Relaxed structures: MgZn2Se3

Films of MgZn2Se3 with (11-20) faces were cut to different thicknesses. Each has the bulk's composition, and bare surfaces. Indices refer to the conventional cell of the ordered crystal (P3m1). On the cubic axes of the simpler crystal in which Mg and Zn aren't told apart, (11-20) is of the type {110}. The in-plane lattice was held at the bulk's, and all atoms relaxed.

The (11-20) surface of MgZn2Se3 (P3m1), 4.1 Å film, relaxed in r2SCAN (VASP):
12
Lattice="9.989 0 0 0 7.043 0 0 0 15.0254" pbc="T T F"
Se 0.678 1.289 6.207
Se 7.34 3.357 6.488
Se 3.86 5.18 6.498
Zn 8.509 1.384 7.152
Zn 5.15 3.297 7.35
Mg 1.933 3.1 7.473
Mg 1.933 6.622 7.552
Zn 5.15 6.819 7.676
Zn 8.509 4.906 7.873
Se 3.86 1.658 8.527
Se 7.34 6.878 8.537
Se 0.678 4.811 8.818

The (11-20) surface of MgZn2Se3 (P3m1), 4.1 Å film, relaxed in PBEsol (VASP):
12
Lattice="9.9757 0 0 0 7.0115 0 0 0 15.0254" pbc="T T F"
Se 0.673 1.3 6.185
Se 7.331 3.345 6.482
Se 3.853 5.14 6.491
Zn 8.499 1.374 7.145
Zn 5.143 3.259 7.342
Mg 1.933 3.111 7.466
Mg 1.933 6.616 7.559
Zn 5.143 6.765 7.683
Zn 8.499 4.88 7.88
Se 3.853 1.634 8.535
Se 7.331 6.851 8.544
Se 0.673 4.805 8.84

The (11-20) surface of MgZn2Se3 (P3m1), 6.1 Å film, relaxed in r2SCAN (VASP):
18
Lattice="9.989 0 0 0 7.043 0 0 0 17.0508" pbc="T T F"
Se 0.728 1.186 6.289
Se 7.478 3.496 6.395
Se 4.234 5.82 6.389
Mg 1.755 6.001 6.745
Zn 8.437 1.376 6.932
Zn 5.177 3.71 6.953
Mg 1.524 2.187 8.525
Se 4.122 2.188 8.525
Zn 8.172 4.527 8.525
Se 0.665 4.591 8.525
Zn 4.908 6.85 8.525
Se 7.402 6.91 8.525
Zn 8.437 1.376 10.119
Zn 5.177 3.71 10.098
Mg 1.755 6.001 10.306
Se 7.478 3.496 10.656
Se 4.234 5.82 10.662
Se 0.728 1.186 10.762

The (11-20) surface of MgZn2Se3 (P3m1), 6.1 Å film, relaxed in PBEsol (VASP):
18
Lattice="9.9757 0 0 0 7.0115 0 0 0 17.0508" pbc="T T F"
Se 0.721 1.199 6.272
Se 7.47 3.48 6.397
Se 4.251 5.796 6.386
Mg 1.766 5.988 6.763
Zn 8.429 1.367 6.955
Zn 5.175 3.686 6.978
Mg 1.502 2.171 8.525
Se 4.109 2.162 8.525
Zn 8.146 4.499 8.525
Se 0.642 4.575 8.525
Zn 4.894 6.807 8.525
Se 7.382 6.869 8.525
Zn 8.429 1.367 10.095
Zn 5.175 3.686 10.073
Mg 1.766 5.988 10.288
Se 7.47 3.48 10.653
Se 4.251 5.796 10.664
Se 0.721 1.199 10.779

The (11-20) surface of MgZn2Se3 (P3m1), 8.1 Å film, relaxed in r2SCAN (VASP):
24
Lattice="9.989 0 0 0 7.043 0 0 0 19.0762" pbc="T T F"
Se 0.71 1.185 6.204
Se 7.481 3.495 6.391
Se 4.247 5.808 6.361
Mg 1.796 6.073 6.847
Zn 8.467 1.405 7.008
Zn 5.211 3.74 7.066
Mg 1.57 2.263 8.332
Zn 8.224 4.598 8.423
Zn 4.961 6.923 8.392
Se 4.146 2.224 8.594
Se 0.699 4.638 8.587
Se 7.427 6.95 8.577
Se 0.699 1.116 10.49
Se 7.427 3.428 10.499
Se 4.146 5.746 10.482
Zn 8.224 1.076 10.653
Zn 4.961 3.402 10.684
Mg 1.57 5.785 10.744
Zn 5.211 0.218 12.01
Zn 8.467 4.927 12.068
Mg 1.796 2.552 12.229
Se 4.247 2.286 12.716
Se 7.481 7.016 12.686
Se 0.71 4.706 12.872

The (11-20) surface of MgZn2Se3 (P3m1), 8.1 Å film, relaxed in PBEsol (VASP):
24
Lattice="9.9757 0 0 0 7.0115 0 0 0 19.0762" pbc="T T F"
Se 0.699 1.186 6.18
Se 7.473 3.481 6.395
Se 4.255 5.787 6.362
Mg 1.804 6.063 6.896
Zn 8.461 1.401 7.029
Zn 5.211 3.728 7.092
Mg 1.565 2.254 8.312
Zn 8.202 4.565 8.431
Zn 4.958 6.883 8.397
Se 4.145 2.206 8.606
Se 0.679 4.616 8.612
Se 7.414 6.91 8.583
Se 0.679 1.11 10.464
Se 7.414 3.404 10.493
Se 4.145 5.712 10.47
Zn 8.202 1.059 10.645
Zn 4.958 3.378 10.679
Mg 1.565 5.76 10.764
Zn 5.211 0.222 11.984
Zn 8.461 4.906 12.047
Mg 1.804 2.557 12.181
Se 4.255 2.281 12.714
Se 7.473 6.987 12.681
Se 0.699 4.692 12.896
